Relaxed structures: Rb2NaTiF6

In Rb2NaTiF6, one F atom in 24 was replaced by O, S or Cl. All runs used one cell of 40 atoms, in which the atoms and the lattice relaxed.

Rb2NaTiF6 (Fm-3m), spin-polarized, relaxed in r2SCAN:
{"group": "Fm-3m", "cell": {"a": 8.491}, "sites": [["F", "24e", 0, 0, 0.2673], ["Na", "4a", 0, 0, 0], ["Rb", "8c", 0.25, 0.25, 0.25], ["Ti", "4b", 0, 0, 0.5]]}

Rb2NaTiF6 (Fm-3m), spin-polarized, relaxed in PBEsol:
{"group": "Fm-3m", "cell": {"a": 8.496}, "sites": [["F", "24e", 0, 0, 0.2681], ["Na", "4a", 0, 0, 0], ["Rb", "8c", 0.25, 0.25, 0.25], ["Ti", "4b", 0, 0, 0.5]]}

Rb2NaTiF6 (Fm-3m), spin-polarized, relaxed in r2SCAN+D3(BJ):
{"group": "Fm-3m", "cell": {"a": 8.443}, "sites": [["F", "24e", 0, 0, 0.2665], ["Na", "4a", 0, 0, 0], ["Rb", "8c", 0.25, 0.25, 0.25], ["Ti", "4b", 0, 0, 0.5]]}

O substituting for F in Rb2NaTiF6 (Fm-3m), 1 in 24, spin-polarized, relaxed in r2SCAN:
{"group": "P4mm", "cell": {"a": 8.489, "c": 8.491}, "sites": [["F", "1a", 0, 0, 0.2733], ["F", "1a", 0, 0, 0.7269], ["F", "1b", 0.5, 0.5, 0.27], ["F", "2c", 0, 0.5, 0.2351], ["F", "2c", 0, 0.5, 0.7645], ["F", "4e", 0, 0.2358, 0.5005], ["F", "4e", 0, 0.2643, 0.9999], ["F", "4f", 0.228, 0.5, 0.9999], ["F", "4f", 0.2728, 0.5, 0.4951], ["Na", "1a", 0, 0, 0.0016], ["Na", "1b", 0.5, 0.5, 0.0001], ["Na", "2c", 0, 0.5, 0.4996], ["O", "1b", 0.5, 0.5, 0.7199], ["Rb", "4d", 0.2474, 0.2474, 0.7501], ["Rb", "4d", 0.2512, 0.2512, 0.2519], ["Ti", "1a", 0, 0, 0.4995], ["Ti", "1b", 0.5, 0.5, 0.52], ["Ti", "2c", 0, 0.5, 0.0001]]}

O substituting for F in Rb2NaTiF6 (Fm-3m), 1 in 24, spin-polarized, relaxed in PBEsol:
{"group": "P4mm", "cell": {"a": 8.49, "c": 8.486}, "sites": [["F", "1a", 0, 0, 0.2732], ["F", "1a", 0, 0, 0.7279], ["F", "1b", 0.5, 0.5, 0.2691], ["F", "2c", 0, 0.5, 0.2323], ["F", "2c", 0, 0.5, 0.7675], ["F", "4e", 0, 0.2329, 0.5008], ["F", "4e", 0, 0.2671, 0.9998], ["F", "4f", 0.2279, 0.5, 0.0005], ["F", "4f", 0.2698, 0.5, 0.4942], ["Na", "1a", 0, 0, 0.0015], ["Na", "1b", 0.5, 0.5, 0.998], ["Na", "2c", 0, 0.5, 0.4997], ["O", "1b", 0.5, 0.5, 0.7215], ["Rb", "4d", 0.2506, 0.2506, 0.7489], ["Rb", "4d", 0.2536, 0.2536, 0.2532], ["Ti", "1a", 0, 0, 0.5001], ["Ti", "1b", 0.5, 0.5, 0.5195], ["Ti", "2c", 0, 0.5, 0.0002]]}

O substituting for F in Rb2NaTiF6 (Fm-3m), 1 in 24, spin-polarized, relaxed in r2SCAN+D3(BJ):
{"group": "P4mm", "cell": {"a": 8.438, "c": 8.446}, "sites": [["F", "1a", 0, 0, 0.2717], ["F", "1a", 0, 0, 0.7285], ["F", "1b", 0.5, 0.5, 0.2695], ["F", "2c", 0, 0.5, 0.2359], ["F", "2c", 0, 0.5, 0.7637], ["F", "4e", 0, 0.2363, 0.5005], ["F", "4e", 0, 0.2637, 0.9999], ["F", "4f", 0.2289, 0.5, 0], ["F", "4f", 0.2716, 0.5, 0.4951], ["Na", "1a", 0, 0, 0.0014], ["Na", "1b", 0.5, 0.5, 0], ["Na", "2c", 0, 0.5, 0.4996], ["O", "1b", 0.5, 0.5, 0.721], ["Rb", "4d", 0.2475, 0.2475, 0.7501], ["Rb", "4d", 0.2511, 0.2511, 0.2518], ["Ti", "1a", 0, 0, 0.4995], ["Ti", "1b", 0.5, 0.5, 0.5201], ["Ti", "2c", 0, 0.5, 0.0001]]}

S substituting for F in Rb2NaTiF6 (Fm-3m), 1 in 24, spin-polarized, relaxed in r2SCAN:
{"group": "P4mm", "cell": {"a": 8.492, "c": 8.853}, "sites": [["F", "1a", 0, 0, 0.2748], ["F", "1a", 0, 0, 0.7286], ["F", "1b", 0.5, 0.5, 0.263], ["F", "2c", 0, 0.5, 0.2321], ["F", "2c", 0, 0.5, 0.7747], ["F", "4e", 0, 0.2308, 0.5026], ["F", "4e", 0, 0.2637, 0.0029], ["F", "4f", 0.2261, 0.5, 0.0106], ["F", "4f", 0.2729, 0.5, 0.4676], ["Na", "1a", 0, 0, 0.0091], ["Na", "1b", 0.5, 0.5, 0.0244], ["Na", "2c", 0, 0.5, 0.4965], ["Rb", "4d", 0.2364, 0.2364, 0.7591], ["Rb", "4d", 0.2464, 0.2464, 0.2474], ["S", "1b", 0.5, 0.5, 0.7349], ["Ti", "1a", 0, 0, 0.5006], ["Ti", "1b", 0.5, 0.5, 0.4888], ["Ti", "2c", 0, 0.5, 0.0043]]}

S substituting for F in Rb2NaTiF6 (Fm-3m), 1 in 24, spin-polarized, relaxed in PBEsol:
{"group": "P4mm", "cell": {"a": 8.488, "c": 8.871}, "sites": [["F", "1a", 0, 0, 0.2769], ["F", "1a", 0, 0, 0.7284], ["F", "1b", 0.5, 0.5, 0.2614], ["F", "2c", 0, 0.5, 0.2289], ["F", "2c", 0, 0.5, 0.7791], ["F", "4e", 0, 0.2304, 0.5037], ["F", "4e", 0, 0.2662, 0.0029], ["F", "4f", 0.2246, 0.5, 0.0114], ["F", "4f", 0.2703, 0.5, 0.4656], ["Na", "1a", 0, 0, 0.0092], ["Na", "1b", 0.5, 0.5, 0.0224], ["Na", "2c", 0, 0.5, 0.4954], ["Rb", "4d", 0.2385, 0.2385, 0.7567], ["Rb", "4d", 0.2478, 0.2478, 0.2504], ["S", "1b", 0.5, 0.5, 0.7348], ["Ti", "1a", 0, 0, 0.5019], ["Ti", "1b", 0.5, 0.5, 0.4864], ["Ti", "2c", 0, 0.5, 0.0046]]}

S substituting for F in Rb2NaTiF6 (Fm-3m), 1 in 24, spin-polarized, relaxed in r2SCAN+D3(BJ):
{"group": "P4mm", "cell": {"a": 8.446, "c": 8.791}, "sites": [["F", "1a", 0, 0, 0.2733], ["F", "1a", 0, 0, 0.7295], ["F", "1b", 0.5, 0.5, 0.2637], ["F", "2c", 0, 0.5, 0.2329], ["F", "2c", 0, 0.5, 0.7728], ["F", "4e", 0, 0.2317, 0.5022], ["F", "4e", 0, 0.2631, 0.0024], ["F", "4f", 0.227, 0.5, 0.0103], ["F", "4f", 0.2718, 0.5, 0.4691], ["Na", "1a", 0, 0, 0.0077], ["Na", "1b", 0.5, 0.5, 0.0255], ["Na", "2c", 0, 0.5, 0.4977], ["Rb", "4d", 0.2366, 0.2366, 0.7581], ["Rb", "4d", 0.2463, 0.2463, 0.2474], ["S", "1b", 0.5, 0.5, 0.7371], ["Ti", "1a", 0, 0, 0.5003], ["Ti", "1b", 0.5, 0.5, 0.4902], ["Ti", "2c", 0, 0.5, 0.0039]]}

Cl substituting for F in Rb2NaTiF6 (Fm-3m), 1 in 24, spin-polarized, relaxed in r2SCAN:
{"group": "P4mm", "cell": {"a": 8.483, "c": 8.864}, "sites": [["Cl", "1b", 0.5, 0.5, 0.7475], ["F", "1a", 0, 0, 0.273], ["F", "1a", 0, 0, 0.7281], ["F", "1b", 0.5, 0.5, 0.2593], ["F", "2c", 0, 0.5, 0.2305], ["F", "2c", 0, 0.5, 0.7738], ["F", "4e", 0, 0.2313, 0.5013], ["F", "4e", 0, 0.2638, 0.0012], ["F", "4f", 0.2269, 0.5, 0.008], ["F", "4f", 0.2683, 0.5, 0.4798], ["Na", "1a", 0, 0, 0.0065], ["Na", "1b", 0.5, 0.5, 0.0255], ["Na", "2c", 0, 0.5, 0.4969], ["Rb", "4d", 0.2374, 0.2374, 0.7541], ["Rb", "4d", 0.2458, 0.2458, 0.249], ["Ti", "1a", 0, 0, 0.4995], ["Ti", "1b", 0.5, 0.5, 0.4794], ["Ti", "2c", 0, 0.5, 0.0028]]}

Cl substituting for F in Rb2NaTiF6 (Fm-3m), 1 in 24, spin-polarized, relaxed in PBEsol:
{"group": "P4mm", "cell": {"a": 8.48, "c": 8.869}, "sites": [["Cl", "1b", 0.5, 0.5, 0.7455], ["F", "1a", 0, 0, 0.2744], ["F", "1a", 0, 0, 0.729], ["F", "1b", 0.5, 0.5, 0.2584], ["F", "2c", 0, 0.5, 0.2284], ["F", "2c", 0, 0.5, 0.7759], ["F", "4e", 0, 0.2314, 0.5025], ["F", "4e", 0, 0.2654, 0.0011], ["F", "4f", 0.2263, 0.5, 0.0075], ["F", "4f", 0.2683, 0.5, 0.4783], ["Na", "1a", 0, 0, 0.0071], ["Na", "1b", 0.5, 0.5, 0.0241], ["Na", "2c", 0, 0.5, 0.4966], ["Rb", "4d", 0.238, 0.238, 0.7538], ["Rb", "4d", 0.2462, 0.2462, 0.2505], ["Ti", "1a", 0, 0, 0.5007], ["Ti", "1b", 0.5, 0.5, 0.4786], ["Ti", "2c", 0, 0.5, 0.0028]]}

Cl substituting for F in Rb2NaTiF6 (Fm-3m), 1 in 24, spin-polarized, relaxed in r2SCAN+D3(BJ):
{"group": "P4mm", "cell": {"a": 8.436, "c": 8.805}, "sites": [["Cl", "1b", 0.5, 0.5, 0.7488], ["F", "1a", 0, 0, 0.2714], ["F", "1a", 0, 0, 0.7291], ["F", "1b", 0.5, 0.5, 0.2597], ["F", "2c", 0, 0.5, 0.2315], ["F", "2c", 0, 0.5, 0.7724], ["F", "4e", 0, 0.2322, 0.5009], ["F", "4e", 0, 0.2631, 0.0009], ["F", "4f", 0.2279, 0.5, 0.008], ["F", "4f", 0.2673, 0.5, 0.481], ["Na", "1a", 0, 0, 0.0055], ["Na", "1b", 0.5, 0.5, 0.0261], ["Na", "2c", 0, 0.5, 0.4975], ["Rb", "4d", 0.2376, 0.2376, 0.7532], ["Rb", "4d", 0.2457, 0.2457, 0.2489], ["Ti", "1a", 0, 0, 0.4992], ["Ti", "1b", 0.5, 0.5, 0.4805], ["Ti", "2c", 0, 0.5, 0.0026]]}
